ScNiZn (Cmcm)

ScNiZn was built from ScPdZn (Cmcm) by replacing Pd by Ni.

The DFT code relaxed the cell in PBEsol, with the DFT code's soft PAW datasets, plane waves to 420 eV, Gaussian smearing of 0.1 eV. A copy was also relaxed with the machine-learned potential PET-OMat-S.

Computing times, on virtual CPUs of a shared Intel Xeon (Granite Rapids) server
Method | k-points | One run
PBEsol | 9×9×7 | 1.7 min on 1 CPU
r2SCAN+rVV10 | 9×9×7 | 2.4 min on 1 CPU
PET-OMat-S | n/a | under 1 s on 1 CPU
One run is the wall time to compute the 6-atom cell from scratch, at fixed geometry with those k-points, plus any analysis of its bands, orbitals and charges, which differs between methods.

The density of states is a broadened average over interpolated bands, and can be 20% or more from the value at the Fermi level itself. The properties listed below are for a state with no moment on Ni.

The crystal is orthorhombic (Cmcm). Its primitive cell in extended XYZ format, in Å:
6
Lattice="2.0094 -4.4128 0 2.0094 4.4128 0 0 0 5.0581" pbc="T T T"
Sc 2.009 -1.814 1.265
Sc 2.009 1.814 3.794
Zn 0 0 2.529
Zn 0 0 0
Ni 2.009 0.797 1.265
Ni 2.009 -0.797 3.794

Property | PBEsol | PET-OMat-S
Formation energy (eV/atom) | −0.491 | −0.477
Volume per atom (Å³) | 14.95 | 15.59
Bulk modulus (GPa) | 117 | 104
Density of states at E_F (states/eV per atom) | 0.60 | n/a
Shear modulus (GPa) | 55 | 46
Debye temperature from elasticity (K) | 399 | 368
Highest phonon at Γ (cm⁻¹) | 249 | 239

It has no band gap in PBEsol, and the states at the Fermi level are mainly Sc d and Ni d.

At 0 K, PBEsol finds no imaginary vibration at the zone centre.